Relaxed structures: Li2AuSn

Biaxial strain was applied to Li2AuSn in the (111) plane. Positive strain is tensile. The atoms and the rest of the lattice relaxed, so that the only stress is the imposed one.

Li2AuSn (F-43m), relaxed in r2SCAN (VASP):
{"group": "F-43m", "cell": {"a": 6.475}, "sites": [["Au", "4d", 0.25, 0.25, 0.75], ["Li", "4b", 0, 0, 0.5], ["Li", "4c", 0.25, 0.25, 0.25], ["Sn", "4a", 0, 0, 0]]}

Li2AuSn (F-43m), relaxed in rev-vdW-DF2 (CP2K):
{"group": "F-43m", "cell": {"a": 6.55}, "sites": [["Au", "4d", 0.25, 0.25, 0.75], ["Li", "4b", 0, 0, 0.5], ["Li", "4c", 0.25, 0.25, 0.25], ["Sn", "4a", 0, 0, 0]]}

Li2AuSn (F-43m), -2.4% biaxial strain in the (111) plane, relaxed in r2SCAN (VASP):
{"group": "R3m", "cell": {"a": 4.469, "c": 11.358}, "sites": [["Au", "3a", 0, 0, 0.246], ["Li", "3a", 0, 0, 0.4998], ["Li", "3a", 0, 0, 0.7539], ["Sn", "3a", 0, 0, 0.0003]]}

Li2AuSn (F-43m), -2.4% biaxial strain in the (111) plane, relaxed in PBEsol (VASP):
{"group": "R3m", "cell": {"a": 4.442, "c": 11.297}, "sites": [["Au", "3a", 0, 0, 0.7536], ["Li", "3a", 0, 0, 0.246], ["Li", "3a", 0, 0, 0.501], ["Sn", "3a", 0, 0, 0.9993]]}

Li2AuSn (F-43m), -2.4% biaxial strain in the (111) plane, relaxed in rev-vdW-DF2 (CP2K):
{"group": "R3m", "cell": {"a": 4.521, "c": 11.498}, "sites": [["Au", "3a", 0, 0, 0.7543], ["Li", "3a", 0, 0, 0.246], ["Li", "3a", 0, 0, 0.5002], ["Sn", "3a", 0, 0, 0.9996]]}

Li2AuSn (F-43m), -1.2% biaxial strain in the (111) plane, relaxed in r2SCAN (VASP):
{"group": "R3m", "cell": {"a": 4.524, "c": 11.276}, "sites": [["Au", "3a", 0, 0, 0.2483], ["Li", "3a", 0, 0, 0.4998], ["Li", "3a", 0, 0, 0.7517], ["Sn", "3a", 0, 0, 0.0002]]}

Li2AuSn (F-43m), -1.2% biaxial strain in the (111) plane, relaxed in PBEsol (VASP):
{"group": "R3m", "cell": {"a": 4.497, "c": 11.218}, "sites": [["Au", "3a", 0, 0, 0.2483], ["Li", "3a", 0, 0, 0.4996], ["Li", "3a", 0, 0, 0.7518], ["Sn", "3a", 0, 0, 0.0003]]}

Li2AuSn (F-43m), -1.2% biaxial strain in the (111) plane, relaxed in rev-vdW-DF2 (CP2K):
{"group": "R3m", "cell": {"a": 4.576, "c": 11.414}, "sites": [["Au", "3a", 0, 0, 0.7519], ["Li", "3a", 0, 0, 0.2482], ["Li", "3a", 0, 0, 0.5001], ["Sn", "3a", 0, 0, 0.9998]]}

Li2AuSn (F-43m), +1.2% biaxial strain in the (111) plane, relaxed in r2SCAN (VASP):
{"group": "R3m", "cell": {"a": 4.634, "c": 11.165}, "sites": [["Au", "3a", 0, 0, 0.7491], ["Li", "3a", 0, 0, 0.2507], ["Li", "3a", 0, 0, 0.5], ["Sn", "3a", 0, 0, 0.0002]]}

Li2AuSn (F-43m), +1.2% biaxial strain in the (111) plane, relaxed in PBEsol (VASP):
{"group": "R3m", "cell": {"a": 4.606, "c": 11.097}, "sites": [["Au", "3a", 0, 0, 0.7488], ["Li", "3a", 0, 0, 0.2513], ["Li", "3a", 0, 0, 0.4998], ["Sn", "3a", 0, 0, 0.0001]]}

Li2AuSn (F-43m), +1.2% biaxial strain in the (111) plane, relaxed in rev-vdW-DF2 (CP2K):
{"group": "R3m", "cell": {"a": 4.687, "c": 11.294}, "sites": [["Au", "3a", 0, 0, 0.7486], ["Li", "3a", 0, 0, 0.2512], ["Li", "3a", 0, 0, 0.5], ["Sn", "3a", 0, 0, 0.0001]]}

Li2AuSn (F-43m), +2.4% biaxial strain in the (111) plane, relaxed in r2SCAN (VASP):
{"group": "R3m", "cell": {"a": 4.689, "c": 11.121}, "sites": [["Au", "3a", 0, 0, 0.7475], ["Li", "3a", 0, 0, 0.2525], ["Li", "3a", 0, 0, 0.5002], ["Sn", "3a", 0, 0, 0.9999]]}

Li2AuSn (F-43m), +2.4% biaxial strain in the (111) plane, relaxed in PBEsol (VASP):
{"group": "R3m", "cell": {"a": 4.661, "c": 11.057}, "sites": [["Au", "3a", 0, 0, 0.7478], ["Li", "3a", 0, 0, 0.2522], ["Li", "3a", 0, 0, 0.4998], ["Sn", "3a", 0, 0, 0.0001]]}

Li2AuSn (F-43m), +2.4% biaxial strain in the (111) plane, relaxed in rev-vdW-DF2 (CP2K):
{"group": "R3m", "cell": {"a": 4.743, "c": 11.252}, "sites": [["Au", "3a", 0, 0, 0.7474], ["Li", "3a", 0, 0, 0.2522], ["Li", "3a", 0, 0, 0.5002], ["Sn", "3a", 0, 0, 0.0002]]}

Li2AuSn (F-43m), +2.4% biaxial strain in the (111) plane, other dimensions held, relaxed in r2SCAN (VASP):
{"group": "R3m", "cell": {"a": 4.689, "c": 11.215}, "sites": [["Au", "3a", 0, 0, 0.7479], ["Li", "3a", 0, 0, 0.2522], ["Li", "3a", 0, 0, 0.5002], ["Sn", "3a", 0, 0, 0.9997]]}

Li2AuSn (F-43m), +2.4% biaxial strain in the (111) plane, other dimensions held, relaxed in PBEsol (VASP):
{"group": "R3m", "cell": {"a": 4.661, "c": 11.149}, "sites": [["Au", "3a", 0, 0, 0.7484], ["Li", "3a", 0, 0, 0.2516], ["Li", "3a", 0, 0, 0.5], ["Sn", "3a", 0, 0, 0]]}

Li2AuSn (F-43m), +2.4% biaxial strain in the (111) plane, other dimensions held, relaxed in rev-vdW-DF2 (CP2K):
{"group": "R3m", "cell": {"a": 4.743, "c": 11.346}, "sites": [["Au", "3a", 0, 0, 0.7481], ["Li", "3a", 0, 0, 0.2516], ["Li", "3a", 0, 0, 0.5002], ["Sn", "3a", 0, 0, 0.0001]]}
